Relaxed structures: HfNb3CN2

In HfNb3CN2, one C atom in 5 was replaced by B or Si. All runs used one cell of 35 atoms, in which the atoms and the lattice relaxed.

B substituting for C in HfNb3CN2 (C2), 1 in 5, relaxed in r2SCAN:
35
Lattice="6.6758 -2.2406 4.4151 -6.6758 2.2406 4.4151 -2.225 -6.7209 4.4151" pbc="T T T"
N -0.002 -0.008 0.02
Hf 0.002 -0.023 2.148
C 0.002 -2.245 2.184
N -2.229 -0.006 2.179
Nb -2.225 -4.481 4.392
Nb 2.232 -4.477 4.442
N -2.224 -2.232 4.435
Nb 0 -2.247 4.386
N 2.225 -2.24 4.447
Nb 4.45 -2.234 4.386
Nb -2.228 0.007 4.434
N 0.005 -6.725 6.592
Hf 2.214 -6.719 6.572
B -2.225 -4.481 6.609
C 2.229 -4.48 6.607
Hf -6.664 -2.242 6.572
N -4.455 -2.236 6.592
Hf -2.227 -2.217 6.563
N 0.004 -2.234 6.594
Hf 2.225 -2.24 6.575
C -2.227 0.005 6.599
Nb -4.447 -4.48 6.712
Nb -0.004 -4.481 6.712
Nb 4.456 -4.475 6.7
Nb -4.451 0 6.708
Nb -0.006 -0.006 6.7
Nb -6.684 -4.479 8.8
Nb -2.225 -4.481 8.835
Nb 2.233 -4.482 8.8
Nb 0.003 -2.247 8.849
Nb -0.006 -6.725 8.857
N -4.457 -4.478 8.861
N 0.007 -4.484 8.861
C -0.004 -6.722 11.022
N -2.225 -4.481 11.008

B substituting for C in HfNb3CN2 (C2), 1 in 5, relaxed in PBEsol:
35
Lattice="6.6316 -2.2225 4.3934 -6.6316 2.2225 4.3934 -2.2102 -6.6664 4.3934" pbc="T T T"
N -0.002 -0.005 0.015
Hf 0.001 -0.027 2.133
C 0.002 -2.228 2.176
N -2.213 -0.004 2.172
Nb -2.21 -4.444 4.365
Nb 2.217 -4.441 4.411
N -2.209 -2.217 4.408
Nb 0 -2.229 4.371
N 2.211 -2.222 4.418
Nb 4.421 -2.215 4.371
Nb -2.211 0.006 4.406
Hf 2.201 -6.665 6.531
Hf -6.622 -2.224 6.531
Hf -2.212 -2.196 6.526
Hf 2.211 -2.222 6.534
N 0.004 -6.669 6.563
B -2.21 -4.444 6.578
C 2.217 -4.443 6.575
N -4.424 -2.219 6.563
N 0.003 -2.218 6.565
C -2.213 0.006 6.569
Nb -4.429 -4.444 6.686
Nb 0.008 -4.444 6.686
Nb 4.426 -4.439 6.679
Nb -4.421 0 6.685
Nb -0.005 -0.005 6.679
Nb -0.006 -6.67 8.804
Nb -6.639 -4.441 8.764
N -4.425 -4.442 8.809
Nb -2.21 -4.444 8.798
N 0.005 -4.447 8.809
Nb 2.219 -4.447 8.764
Nb 0.001 -2.228 8.799
C -0.006 -6.667 10.968
N -2.21 -4.444 10.957

B substituting for C in HfNb3CN2 (C2), 1 in 5, relaxed in HSE06:
35
Lattice="6.6489 -2.2321 4.3885 -6.6489 2.2321 4.3885 -2.2158 -6.6947 4.3885" pbc="T T T"
N -0.001 -0.008 0.017
Hf 0.002 -0.024 2.135
C 0.002 -2.236 2.172
N -2.219 -0.006 2.165
Nb -2.216 -4.463 4.36
Nb 2.223 -4.459 4.415
N -2.215 -2.224 4.405
Nb 0.001 -2.24 4.361
N 2.216 -2.232 4.417
Nb 4.432 -2.224 4.361
Nb -2.221 0.007 4.408
Hf 2.204 -6.693 6.531
Hf -6.636 -2.233 6.531
Hf -2.219 -2.208 6.523
Hf 2.216 -2.232 6.535
N 0.005 -6.698 6.552
B -2.216 -4.463 6.57
C 2.22 -4.463 6.569
N -4.437 -2.228 6.552
N 0.003 -2.225 6.553
C -2.218 0.004 6.561
Nb -4.43 -4.463 6.674
Nb -0.002 -4.463 6.674
Nb 4.438 -4.457 6.664
Nb -4.432 0 6.67
Nb -0.006 -0.007 6.663
Nb -6.657 -4.461 8.748
Nb 2.225 -4.465 8.748
Nb -0.006 -6.699 8.804
N -4.439 -4.46 8.804
Nb -2.216 -4.463 8.786
N 0.007 -4.466 8.804
Nb 0.005 -2.238 8.797
N -2.216 -4.463 10.939
C -0.003 -6.695 10.958

Si substituting for C in HfNb3CN2 (C2), 1 in 5, relaxed in r2SCAN:
35
Lattice="6.7272 -2.2595 4.4526 -6.7272 2.2595 4.4526 -2.2448 -6.7854 4.4526" pbc="T T T"
Hf 0.006 -0.154 2.123
C 0.001 -2.313 2.199
N -2.252 -0.008 2.19
Nb -2.244 -4.524 4.306
Nb 0.006 -2.291 4.41
N -2.234 -2.234 4.446
Nb 4.478 -2.23 4.41
Nb 2.276 -4.52 4.477
N 2.242 -2.261 4.483
Nb -2.241 0.039 4.468
Hf 2.2 -6.774 6.629
Hf -6.688 -2.274 6.629
N 0.008 -2.254 6.643
Hf 2.242 -2.261 6.614
Hf -2.25 -2.108 6.576
N -0.001 -6.79 6.655
Si -2.244 -4.524 6.664
C 2.295 -4.516 6.653
N -4.487 -2.258 6.655
C -2.244 0.051 6.651
Nb -4.631 -4.552 6.827
Nb 0.143 -4.496 6.827
Nb 4.481 -4.487 6.765
Nb -4.485 -0.001 6.784
Nb 0.002 -0.034 6.765
Nb -0.037 -6.787 8.929
Nb -6.753 -4.523 8.881
Nb 2.265 -4.525 8.881
Nb -0.002 -2.301 8.921
N -0.01 -0.028 8.899
N -4.516 -4.51 8.967
Nb -2.244 -4.524 9.031
N 0.027 -4.538 8.967
C -0.056 -6.791 11.106
N -2.244 -4.524 11.103

Si substituting for C in HfNb3CN2 (C2), 1 in 5, relaxed in PBEsol:
35
Lattice="6.6827 -2.2419 4.4287 -6.6827 2.2419 4.4287 -2.2287 -6.7291 4.4287" pbc="T T T"
Hf 0.004 -0.159 2.112
C 0.003 -2.299 2.191
N -2.235 -0.003 2.184
Nb -2.228 -4.486 4.279
Nb 2.259 -4.483 4.444
Nb -4.43 -2.251 4.414
Nb 0.005 -2.275 4.397
N -2.218 -2.219 4.419
Nb 4.45 -2.21 4.397
Nb -2.222 0.038 4.437
N 2.227 -2.243 4.451
Hf -2.232 -2.085 6.541
N -0.002 -6.732 6.622
Hf 2.192 -6.716 6.584
Si -2.228 -4.486 6.628
C 2.285 -4.478 6.622
Hf -6.649 -2.256 6.584
N -4.455 -2.24 6.622
N 0.007 -2.24 6.613
Hf 2.227 -2.243 6.574
C -2.231 0.056 6.619
Nb 4.457 -4.455 6.737
Nb -0.002 -0.03 6.737
Nb -4.609 -4.506 6.79
Nb 0.152 -4.466 6.79
Nb -4.455 -0.001 6.754
Nb -6.71 -4.479 8.843
N -0.01 -0.024 8.848
Nb -0.033 -6.731 8.873
N -4.481 -4.473 8.906
N 0.025 -4.499 8.906
Nb -0.006 -2.281 8.865
Nb -2.228 -4.486 8.986
N -2.228 -4.486 11.046
C -0.059 -6.736 11.051

Si substituting for C in HfNb3CN2 (C2), 1 in 5, relaxed in HSE06:
35
Lattice="6.6996 -2.2505 4.4254 -6.6996 2.2505 4.4254 -2.2353 -6.7579 4.4254" pbc="T T T"
Hf 0.006 -0.154 2.111
C 0 -2.304 2.188
N -2.241 -0.006 2.178
Nb -2.235 -4.505 4.275
Nb 0.006 -2.286 4.384
N -2.224 -2.226 4.415
Nb 4.459 -2.218 4.384
Nb -2.232 0.04 4.443
Nb 2.267 -4.504 4.45
N 2.233 -2.252 4.451
Hf -2.24 -2.099 6.536
N -0.002 -6.76 6.615
Hf 2.191 -6.747 6.586
Si -2.235 -4.505 6.623
C 2.286 -4.498 6.616
Hf -6.66 -2.264 6.586
N -4.467 -2.251 6.615
Hf 2.233 -2.252 6.572
N 0.007 -2.247 6.604
C -2.234 0.051 6.613
Nb 4.462 -4.467 6.727
Nb -4.467 -0.001 6.744
Nb 0.003 -0.036 6.727
Nb -4.614 -4.534 6.786
Nb 0.145 -4.477 6.786
Nb -6.726 -4.501 8.828
Nb 2.257 -4.51 8.828
N -0.01 -0.027 8.841
Nb -0.037 -6.758 8.875
N -4.499 -4.492 8.906
N 0.03 -4.519 8.906
Nb -0.002 -2.293 8.869
Nb -2.235 -4.505 8.979
C -0.055 -6.763 11.041
N -2.235 -4.505 11.034
